Relaxed structures: Sr3Ni4Sb4

One point defect at a time was put into Sr3Ni4Sb4: Ni vacancy; Sb-on-Ni antisite; Ni-on-Sb antisite. The perfect cell has 33 atoms. Its lattice was held, and the atoms relaxed.

Sr3Ni4Sb4 (I-42m), relaxed in r2SCAN:
{"group": "I-42m", "cell": {"a": 7.935, "c": 7.935}, "sites": [["Ni", "8i", 0.1297, 0.1297, 0.1296], ["Sb", "8i", 0.1868, 0.1868, 0.8131], ["Sr", "2b", 0, 0, 0.5], ["Sr", "4c", 0, 0.5, 0]]}

Sr3Ni4Sb4 (I-42m), relaxed in PBEsol:
{"group": "I-42m", "cell": {"a": 7.849, "c": 7.849}, "sites": [["Ni", "8i", 0.1277, 0.1277, 0.1275], ["Sb", "8i", 0.1887, 0.1887, 0.8111], ["Sr", "2b", 0, 0, 0.5], ["Sr", "4c", 0, 0.5, 0]]}

A neutral Ni vacancy in Sr3Ni4Sb4 (I-42m), 33-atom cell, relaxed in r2SCAN:
32
Lattice="-7.9346 0 0 0 -7.9346 0 3.9673 3.9673 11.902" pbc="T T T"
Sr -3.95 -3.985 0
Sr -3.883 -7.863 0.056
Sr -0.071 -4.052 0.056
Ni -6.882 -1.053 1.088
Sb -6.428 -6.448 1.502
Sb -1.487 -1.506 1.502
Sb -2.459 -5.475 2.482
Sb -5.412 -2.523 2.491
Ni -4.951 -4.989 2.973
Ni -2.945 -2.983 2.973
Sr -0.187 0.187 3.899
Sr -0.019 -3.862 3.956
Sr -4.072 0.019 3.956
Ni -2.957 -4.978 4.99
Ni -5.009 -2.926 5.034
Sb -5.478 -5.412 5.458
Sb -2.523 -2.457 5.458
Sb 1.415 -1.415 6.323
Sb -1.527 1.527 6.516
Ni -1.052 -1.011 6.884
Ni 1.011 1.052 6.884
Sr 0.114 -3.946 7.931
Sr -3.988 -0.114 7.931
Sr -3.861 -4.074 7.96
Ni 1.021 -1.021 8.84
Ni -1.032 1.032 8.994
Sb -1.453 -1.503 9.401
Sb 1.503 1.453 9.401
Sb 2.497 -2.497 10.328
Sb -2.446 2.446 10.522
Ni -2.898 -2.981 10.863
Ni 2.981 2.898 10.863

A neutral Ni vacancy in Sr3Ni4Sb4 (I-42m), 33-atom cell, relaxed in PBEsol:
32
Lattice="-7.8492 0 0 0 -7.8492 0 3.9246 3.9246 11.7737" pbc="T T T"
Sr -3.908 -3.942 0.002
Sr -3.907 -7.793 0.053
Sr -0.057 -3.942 0.053
Ni -6.833 -1.016 1.035
Sb -6.412 -6.35 1.498
Sb -1.499 -1.437 1.498
Sb -2.389 -5.46 2.408
Sb -5.369 -2.48 2.444
Ni -4.867 -4.95 2.925
Ni -2.899 -2.983 2.925
Sr 0.002 -3.899 3.909
Sr -3.95 -0.002 3.909
Sr -0.084 0.084 3.893
Ni -2.922 -4.927 4.91
Ni -4.926 -2.923 4.942
Sb -5.401 -5.399 5.399
Sb -2.45 -2.448 5.399
Sb 1.456 -1.456 6.307
Sb -1.502 1.502 6.395
Ni -1.015 -0.993 6.826
Ni 0.993 1.015 6.826
Sr -3.912 -3.937 7.87
Sr 0.032 -3.914 7.855
Sr -3.935 -0.032 7.855
Ni 1.021 -1.021 8.78
Ni -1.016 1.016 8.865
Sb -1.461 -1.479 9.317
Sb 1.479 1.461 9.317
Sb 2.436 -2.436 10.32
Sb -2.438 2.438 10.343
Ni -2.908 -2.93 10.762
Ni 2.93 2.908 10.762

A neutral Sb-on-Ni antisite in Sr3Ni4Sb4 (I-42m), 33-atom cell, relaxed in r2SCAN:
33
Lattice="-7.9346 0 0 0 -7.9346 0 3.9673 3.9673 11.902" pbc="T T T"
Sb -0.441 -7.493 0.103
Sr -7.725 -4.363 0.055
Sr -3.571 -0.21 0.055
Ni -6.714 -1.221 1.119
Sb -5.907 -6.594 1.631
Sb -1.34 -2.027 1.631
Sb -2.46 -5.475 2.608
Sb -5.354 -2.58 2.591
Ni -4.933 -4.933 3.196
Ni -3.002 -3.001 3.196
Sr -0.259 0.259 3.724
Sr -0.04 -3.829 4.137
Sr -4.105 0.04 4.137
Ni -3.051 -4.884 5.101
Ni -5.098 -2.836 5.17
Sb -5.48 -5.28 5.627
Sb -2.654 -2.455 5.627
Sb 1.258 -1.258 6.193
Sb -1.612 1.612 6.449
Ni -1.232 -0.865 6.76
Ni 0.865 1.232 6.76
Sr -0.09 -3.758 7.943
Sr -4.177 0.09 7.943
Sr -4.021 -3.914 8.302
Ni 0.562 -0.562 8.475
Ni -1.144 1.144 8.849
Sb -1.669 -1.34 9.331
Sb 1.34 1.669 9.331
Sb 1.955 -1.955 9.943
Sb -2.357 2.357 10.553
Ni -2.134 -3.085 10.999
Ni 3.085 2.134 10.999
Sr 0.097 -0.097 11.891

A neutral Sb-on-Ni antisite in Sr3Ni4Sb4 (I-42m), 33-atom cell, relaxed in PBEsol:
33
Lattice="-7.8492 0 0 0 -7.8492 0 3.9246 3.9246 11.7737" pbc="T T T"
Sb -0.478 -7.371 0.147
Sr -7.609 -4.302 0.063
Sr -3.547 -0.24 0.063
Ni -6.656 -1.193 1.08
Sb -5.824 -6.527 1.626
Sb -1.323 -2.025 1.626
Sb -2.418 -5.431 2.523
Sb -5.317 -2.532 2.556
Ni -4.885 -4.867 3.171
Ni -2.982 -2.964 3.171
Sr -0.242 0.242 3.689
Sr -0.039 -3.816 4.098
Sr -4.033 0.039 4.098
Ni -3.032 -4.817 4.998
Ni -5.025 -2.824 5.106
Sb -5.423 -5.243 5.588
Sb -2.606 -2.426 5.588
Sb 1.263 -1.263 6.132
Sb -1.618 1.618 6.341
Ni -1.204 -0.822 6.682
Ni 0.822 1.204 6.682
Sr -0.102 -3.721 7.861
Sr -4.128 0.102 7.861
Sr -3.979 -3.87 8.22
Ni 0.566 -0.566 8.398
Ni -1.135 1.135 8.71
Sb -1.662 -1.329 9.237
Sb 1.329 1.662 9.237
Sb 1.938 -1.938 9.85
Sb -2.323 2.323 10.418
Ni -2.116 -3.059 10.899
Ni 3.059 2.116 10.899
Sr 0.087 -0.087 11.758

A neutral Ni-on-Sb antisite in Sr3Ni4Sb4 (I-42m), 33-atom cell, relaxed in r2SCAN:
33
Lattice="-7.9346 0 0 0 -7.9346 0 3.9673 3.9673 11.902" pbc="T T T"
Sr -3.767 -4.168 0.179
Ni -6.923 -1.012 0.892
Ni -1.078 -6.857 1.27
Sb -6.417 -6.45 1.516
Sb -1.485 -1.518 1.516
Sb -5.486 -2.449 2.446
Ni -2.517 -5.418 2.504
Ni -4.922 -4.919 3.007
Ni -3.016 -3.012 3.007
Sr -0.173 -4.225 3.774
Sr -3.71 0.173 3.774
Sr 0.23 -0.23 3.976
Ni -3.05 -4.884 4.941
Ni -5.037 -2.898 4.945
Sb -5.496 -5.443 5.456
Sb -2.492 -2.438 5.456
Sb -1.475 1.475 6.245
Sb 1.501 -1.501 6.587
Ni -1.05 -0.99 6.938
Ni 0.99 1.05 6.938
Sr -0.171 -3.98 7.884
Sr -3.955 0.171 7.884
Sr -4.162 -3.772 7.958
Ni -1.031 1.031 8.874
Ni 1.092 -1.092 9.094
Sb -1.466 -1.428 9.45
Sb 1.428 1.466 9.45
Sb -2.527 2.527 10.264
Sb 2.505 -2.505 10.663
Ni -2.883 -2.933 10.873
Ni 2.933 2.883 10.873
Sr -3.813 0.023 11.85
Sr -0.023 3.813 11.85

A neutral Ni-on-Sb antisite in Sr3Ni4Sb4 (I-42m), 33-atom cell, relaxed in PBEsol:
33
Lattice="-7.8492 0 0 0 -7.8492 0 3.9246 3.9246 11.7737" pbc="T T T"
Sr -3.733 -4.116 0.185
Ni -6.858 -0.991 0.883
Ni -1.021 -6.828 1.209
Sb -6.328 -6.37 1.509
Sb -1.479 -1.521 1.509
Sb -5.442 -2.407 2.416
Ni -2.469 -5.38 2.45
Ni -4.867 -4.856 2.977
Ni -2.993 -2.982 2.977
Sr -0.184 -4.167 3.731
Sr -3.682 0.184 3.731
Sr 0.203 -0.203 3.932
Ni -3.029 -4.821 4.876
Ni -4.98 -2.869 4.887
Sb -5.461 -5.392 5.406
Sb -2.457 -2.388 5.406
Sb -1.478 1.478 6.178
Sb 1.491 -1.491 6.492
Ni -1.021 -0.967 6.884
Ni 0.967 1.021 6.884
Sr -0.147 -3.936 7.808
Sr -3.913 0.147 7.808
Sr -4.092 -3.757 7.865
Ni -1.009 1.009 8.768
Ni 1.062 -1.062 8.969
Sb -1.46 -1.427 9.369
Sb 1.427 1.46 9.369
Sb -2.478 2.478 10.158
Sb 2.466 -2.466 10.512
Ni -2.87 -2.921 10.768
Ni 2.921 2.87 10.768
Sr -3.789 0.015 11.733
Sr -0.015 3.789 11.733
